Relaxed structures: TiMo3S8

Biaxial strain was applied to TiMo3S8 in the (0001) plane. Positive strain is tensile. The atoms and the rest of the lattice relaxed, so that the only stress is the imposed one.

TiMo3S8 (P-6m2), relaxed in rev-vdW-DF2 (CP2K):
{"group": "P-6m2", "cell": {"a": 3.215, "c": 24.523}, "sites": [["Mo", "1b", 0, 0, 0.5], ["Mo", "2i", "2/3", "1/3", 0.2495], ["S", "2g", 0, 0, 0.1857], ["S", "2g", 0, 0, 0.3133], ["S", "2i", "2/3", "1/3", 0.0628], ["S", "2i", "2/3", "1/3", 0.4362], ["Ti", "1a", 0, 0, 0]]}

TiMo3S8 (P-6m2), -1% biaxial strain in the (0001) plane, relaxed in r2SCAN+D3(BJ) (VASP):
{"group": "P-6m2", "cell": {"a": 3.172, "c": 24.545}, "sites": [["Mo", "1b", 0, 0, 0.5], ["Mo", "2i", "2/3", "1/3", 0.2498], ["S", "2g", 0, 0, 0.1866], ["S", "2g", 0, 0, 0.313], ["S", "2i", "2/3", "1/3", 0.0625], ["S", "2i", "2/3", "1/3", 0.4368], ["Ti", "1a", 0, 0, 0]]}

TiMo3S8 (P-6m2), -1% biaxial strain in the (0001) plane, relaxed in PBE+D3(BJ) (VASP):
{"group": "P-6m2", "cell": {"a": 3.149, "c": 23.995}, "sites": [["Mo", "1b", 0, 0, 0.5], ["Mo", "2i", "2/3", "1/3", 0.2494], ["S", "2g", 0, 0, 0.1842], ["S", "2g", 0, 0, 0.3145], ["S", "2i", "2/3", "1/3", 0.0644], ["S", "2i", "2/3", "1/3", 0.4348], ["Ti", "1a", 0, 0, 0]]}

TiMo3S8 (P-6m2), -1% biaxial strain in the (0001) plane, relaxed in rev-vdW-DF2 (CP2K):
{"group": "P-6m2", "cell": {"a": 3.183, "c": 24.629}, "sites": [["Mo", "1b", 0, 0, 0.5], ["Mo", "2i", "2/3", "1/3", 0.2492], ["S", "2g", 0, 0, 0.1853], ["S", "2g", 0, 0, 0.3132], ["S", "2i", "2/3", "1/3", 0.0629], ["S", "2i", "2/3", "1/3", 0.436], ["Ti", "1a", 0, 0, 0]]}

TiMo3S8 (P-6m2), -2% biaxial strain in the (0001) plane, relaxed in r2SCAN+D3(BJ) (VASP):
{"group": "P-6m2", "cell": {"a": 3.14, "c": 24.638}, "sites": [["Mo", "1b", 0, 0, 0.5], ["Mo", "2i", "2/3", "1/3", 0.2498], ["S", "2g", 0, 0, 0.1864], ["S", "2g", 0, 0, 0.3132], ["S", "2i", "2/3", "1/3", 0.0626], ["S", "2i", "2/3", "1/3", 0.4366], ["Ti", "1a", 0, 0, 0]]}

TiMo3S8 (P-6m2), -2% biaxial strain in the (0001) plane, relaxed in PBE+D3(BJ) (VASP):
{"group": "P-6m2", "cell": {"a": 3.117, "c": 24.079}, "sites": [["Mo", "1b", 0, 0, 0.5], ["Mo", "2i", "2/3", "1/3", 0.2494], ["S", "2g", 0, 0, 0.184], ["S", "2g", 0, 0, 0.3148], ["S", "2i", "2/3", "1/3", 0.0645], ["S", "2i", "2/3", "1/3", 0.4346], ["Ti", "1a", 0, 0, 0]]}

TiMo3S8 (P-6m2), -2% biaxial strain in the (0001) plane, relaxed in rev-vdW-DF2 (CP2K):
{"group": "P-6m2", "cell": {"a": 3.151, "c": 24.736}, "sites": [["Mo", "1b", 0, 0, 0.5], ["Mo", "2i", "2/3", "1/3", 0.2491], ["S", "2g", 0, 0, 0.185], ["S", "2g", 0, 0, 0.3132], ["S", "2i", "2/3", "1/3", 0.0629], ["S", "2i", "2/3", "1/3", 0.4359], ["Ti", "1a", 0, 0, 0]]}

TiMo3S8 (P-6m2), -3% biaxial strain in the (0001) plane, relaxed in r2SCAN+D3(BJ) (VASP):
{"group": "P-6m2", "cell": {"a": 3.108, "c": 24.734}, "sites": [["Mo", "1b", 0, 0, 0.5], ["Mo", "2i", "2/3", "1/3", 0.2497], ["S", "2g", 0, 0, 0.1861], ["S", "2g", 0, 0, 0.3133], ["S", "2i", "2/3", "1/3", 0.0627], ["S", "2i", "2/3", "1/3", 0.4364], ["Ti", "1a", 0, 0, 0]]}

TiMo3S8 (P-6m2), -3% biaxial strain in the (0001) plane, relaxed in PBE+D3(BJ) (VASP):
{"group": "P-6m2", "cell": {"a": 3.085, "c": 24.169}, "sites": [["Mo", "1b", 0, 0, 0.5], ["Mo", "2i", "2/3", "1/3", 0.2494], ["S", "2g", 0, 0, 0.1838], ["S", "2g", 0, 0, 0.315], ["S", "2i", "2/3", "1/3", 0.0647], ["S", "2i", "2/3", "1/3", 0.4344], ["Ti", "1a", 0, 0, 0]]}

TiMo3S8 (P-6m2), -3% biaxial strain in the (0001) plane, relaxed in rev-vdW-DF2 (CP2K):
{"group": "P-6m2", "cell": {"a": 3.119, "c": 24.849}, "sites": [["Mo", "1b", 0, 0, 0.5], ["Mo", "2i", "2/3", "1/3", 0.2491], ["S", "2g", 0, 0, 0.1848], ["S", "2g", 0, 0, 0.3134], ["S", "2i", "2/3", "1/3", 0.063], ["S", "2i", "2/3", "1/3", 0.4357], ["Ti", "1a", 0, 0, 0]]}

TiMo3S8 (P-6m2), -3% biaxial strain in the (0001) plane, other dimensions held, relaxed in r2SCAN+D3(BJ) (VASP):
{"group": "P-6m2", "cell": {"a": 3.108, "c": 24.455}, "sites": [["Mo", "1b", 0, 0, 0.5], ["Mo", "2i", "2/3", "1/3", 0.2498], ["S", "2g", 0, 0, 0.1855], ["S", "2g", 0, 0, 0.314], ["S", "2i", "2/3", "1/3", 0.0633], ["S", "2i", "2/3", "1/3", 0.4357], ["Ti", "1a", 0, 0, 0]]}

TiMo3S8 (P-6m2), -3% biaxial strain in the (0001) plane, other dimensions held, relaxed in PBE+D3(BJ) (VASP):
{"group": "P-6m2", "cell": {"a": 3.085, "c": 23.913}, "sites": [["Mo", "1b", 0, 0, 0.5], ["Mo", "2i", "2/3", "1/3", 0.2493], ["S", "2g", 0, 0, 0.1831], ["S", "2g", 0, 0, 0.3156], ["S", "2i", "2/3", "1/3", 0.0653], ["S", "2i", "2/3", "1/3", 0.4337], ["Ti", "1a", 0, 0, 0]]}

TiMo3S8 (P-6m2), -3% biaxial strain in the (0001) plane, other dimensions held, relaxed in rev-vdW-DF2 (CP2K):
{"group": "P-6m2", "cell": {"a": 3.119, "c": 24.522}, "sites": [["Mo", "1b", 0, 0, 0.5], ["Mo", "2i", "2/3", "1/3", 0.2495], ["S", "2g", 0, 0, 0.1845], ["S", "2g", 0, 0, 0.3146], ["S", "2i", "2/3", "1/3", 0.0638], ["S", "2i", "2/3", "1/3", 0.435], ["Ti", "1a", 0, 0, 0]]}
